Relaxed structures: Y3NbFe8

One point defect at a time was put into Y3NbFe8: Nb-on-Fe antisite (site 1 of 4); Y vacancy (next to 12 Fe, 3 Nb and 1 Y). The perfect cell has 36 atoms. Its lattice was held, and the atoms relaxed.

Y3NbFe8 (Cm), spin-polarized, relaxed in r2SCAN:
{"group": "Cm", "cell": {"a": 8.881, "b": 5.128, "c": 8.871, "beta": 109.5}, "sites": [["Fe", "2a", 0.1868, 0, 0.5603], ["Fe", "2a", 0.1871, 0.5, 0.0612], ["Fe", "2a", 0.4352, 0.5, 0.304], ["Fe", "2a", 0.4381, 0, 0.8179], ["Fe", "4b", 0.1844, 0.2491, 0.304], ["Fe", "4b", 0.1899, 0.2481, 0.8179], ["Nb", "2a", 0.3736, 0, 0.121], ["Y", "2a", 0, 0, 0.0002], ["Y", "2a", 0.3743, 0.5, 0.6228], ["Y", "2a", 0.4981, 0, 0.4941]]}

Y3NbFe8 (Cm), spin-polarized, relaxed in PBEsol:
{"group": "Cm", "cell": {"a": 8.61, "b": 4.971, "c": 8.622, "beta": 109.44}, "sites": [["Fe", "2a", 0.1869, 0, 0.5606], ["Fe", "2a", 0.1872, 0.5, 0.0616], ["Fe", "2a", 0.4347, 0.5, 0.3019], ["Fe", "2a", 0.4378, 0, 0.8191], ["Fe", "4b", 0.1836, 0.2489, 0.3019], ["Fe", "4b", 0.1907, 0.2471, 0.8191], ["Nb", "2a", 0.3745, 0, 0.1237], ["Y", "2a", 0.3741, 0.5, 0.6222], ["Y", "2a", 0.4985, 0, 0.4954], ["Y", "2a", 0.4997, 0.5, 0.9991]]}

A neutral Nb-on-Fe antisite (site 1 of 4) in Y3NbFe8 (Cm), 36-atom cell, spin-polarized, relaxed in r2SCAN:
36
Lattice="0 -8.8811 0 -7.6913 -4.4405 0 2.5638 -1.4802 -8.362" pbc="T T T"
Fe -0.001 -8.882 -7.851
Fe -2.563 -4.439 -7.851
Nb -5.126 -8.882 -7.808
Nb -5.127 -11.881 -7.364
Nb -2.529 -7.382 -7.364
Nb -0.034 -2.941 -7.35
Fe -2.557 -11.843 -5.815
Fe -3.783 -9.657 -5.784
Fe -1.277 -9.626 -5.815
Fe 1.28 -9.614 -5.814
Fe -0.007 -7.403 -5.816
Fe -5.132 -7.329 -5.778
Fe -3.847 -5.174 -5.816
Fe -1.289 -5.183 -5.814
Fe 1.217 -5.213 -5.778
Y -5.128 -11.838 -4.242
Y -2.567 -7.402 -4.242
Y 0.001 -2.961 -4.223
Fe -2.561 -10.363 -3.675
Fe -5.12 -5.904 -3.675
Fe -0.011 -5.936 -3.675
Y -5.131 -8.879 -3.163
Y 0 -8.886 -3.156
Y -2.56 -4.439 -3.156
Fe -6.41 -11.098 -1.531
Fe -3.84 -11.102 -1.53
Fe -2.56 -8.885 -1.53
Fe -3.849 -6.662 -1.531
Fe -1.281 -6.658 -1.53
Fe -6.352 -6.629 -1.546
Fe 0.001 -4.506 -1.546
Fe -5.129 -4.443 -1.53
Fe -1.338 -2.188 -1.542
Y -5.082 -8.907 -0.011
Y 0 -8.833 -0.006
Y -2.606 -4.465 -0.006

A neutral Nb-on-Fe antisite (site 1 of 4) in Y3NbFe8 (Cm), 36-atom cell, spin-polarized, relaxed in PBEsol:
36
Lattice="0 -8.6104 0 -7.4568 -4.3052 0 2.4856 -1.4351 -8.1302" pbc="T T T"
Nb -4.972 -8.61 -7.601
Fe 0.001 -8.609 -7.628
Fe -2.487 -4.307 -7.628
Nb -4.972 -11.546 -7.118
Nb -2.43 -7.142 -7.118
Nb -0.056 -2.838 -7.119
Fe -2.482 -11.481 -5.673
Fe -1.241 -9.331 -5.673
Fe 1.245 -9.324 -5.674
Fe -0.004 -7.176 -5.674
Fe -3.73 -5.018 -5.674
Fe -1.245 -5.027 -5.674
Fe -3.672 -9.36 -5.631
Fe -4.967 -7.107 -5.633
Fe 1.186 -5.06 -5.633
Y -4.97 -11.48 -4.096
Y -2.485 -7.176 -4.096
Y 0.002 -2.871 -4.103
Fe -2.484 -10.046 -3.568
Fe -0.009 -5.754 -3.569
Fe -4.964 -5.725 -3.569
Y -4.974 -8.609 -3.077
Y 0 -8.612 -3.082
Y -2.485 -4.304 -3.082
Fe -6.223 -10.757 -1.474
Fe -3.719 -10.758 -1.474
Fe -2.485 -8.621 -1.474
Fe -3.738 -6.453 -1.474
Fe -1.236 -6.453 -1.474
Fe -6.156 -6.421 -1.509
Fe -0.002 -4.374 -1.509
Fe -4.972 -4.313 -1.474
Fe -1.297 -2.122 -1.512
Y -4.931 -8.633 -0.024
Y -0.001 -8.563 -0.026
Y -2.527 -4.328 -0.026

A neutral Y vacancy (next to 12 Fe, 3 Nb and 1 Y) in Y3NbFe8 (Cm), 36-atom cell, spin-polarized, relaxed in r2SCAN:
35
Lattice="0 -8.8811 0 -7.6913 -4.4405 0 2.5638 -1.4802 -8.362" pbc="T T T"
Y -2.56 -10.358 -8.328
Y -0.001 -5.925 -8.328
Fe 0.038 -8.903 -7.851
Fe -5.128 -8.843 -7.866
Fe -2.597 -4.459 -7.866
Nb -2.796 -7.267 -7.453
Nb -5.13 -12.108 -7.45
Nb 0.229 -2.825 -7.45
Fe -5.128 -7.376 -5.868
Fe -3.867 -5.193 -5.868
Fe -2.551 -11.845 -5.825
Fe -3.859 -9.637 -5.825
Fe -1.277 -9.602 -5.796
Fe 1.297 -9.63 -5.835
Fe -0.015 -7.415 -5.796
Fe -1.275 -5.161 -5.825
Fe 1.291 -5.189 -5.825
Y -5.158 -11.874 -4.243
Y -2.548 -7.41 -4.25
Y 0.013 -2.918 -4.243
Fe -2.56 -10.359 -3.673
Fe -5.132 -5.918 -3.686
Fe 0 -5.925 -3.673
Y -5.126 -8.882 -3.159
Y -2.562 -4.441 -3.159
Y -0.004 -8.879 -2.782
Fe -6.393 -11.063 -1.507
Fe -3.847 -11.104 -1.532
Fe -2.606 -8.885 -1.509
Fe -6.381 -6.694 -1.513
Fe -3.844 -6.662 -1.535
Fe -1.3 -6.622 -1.509
Fe -5.085 -4.449 -1.513
Fe 0.001 -4.438 -1.532
Fe -1.307 -2.254 -1.507

A neutral Y vacancy (next to 12 Fe, 3 Nb and 1 Y) in Y3NbFe8 (Cm), 36-atom cell, spin-polarized, relaxed in PBEsol:
35
Lattice="0 -8.6104 0 -7.4568 -4.3052 0 2.4856 -1.4351 -8.1302" pbc="T T T"
Y -2.485 -10.048 -8.088
Y 0.003 -5.74 -8.088
Fe -4.968 -8.573 -7.643
Fe 0.028 -8.627 -7.63
Fe -2.516 -4.327 -7.643
Nb -4.976 -11.795 -7.236
Nb -2.747 -7.024 -7.24
Nb 0.269 -2.709 -7.236
Fe -2.476 -11.486 -5.679
Fe -3.739 -9.342 -5.679
Fe -1.239 -9.312 -5.652
Fe 1.265 -9.341 -5.7
Fe -0.012 -7.187 -5.652
Fe -4.968 -7.142 -5.73
Fe -3.756 -5.043 -5.73
Fe -1.236 -5.006 -5.679
Fe 1.252 -5.029 -5.679
Y -5.006 -11.517 -4.138
Y -2.468 -7.186 -4.141
Y 0.014 -2.821 -4.138
Fe -2.487 -10.046 -3.562
Fe -4.969 -5.741 -3.576
Fe -0.001 -5.739 -3.562
Y -4.972 -8.615 -3.07
Y -2.482 -4.303 -3.07
Y -0.007 -8.606 -2.728
Fe -3.724 -10.763 -1.477
Fe -6.189 -6.465 -1.455
Fe -3.732 -6.456 -1.481
Fe -4.953 -4.324 -1.455
Fe 0.002 -4.31 -1.477
Fe -6.223 -10.74 -1.447
Fe -2.507 -8.626 -1.445
Fe -1.24 -6.431 -1.445
Fe -1.267 -2.156 -1.447
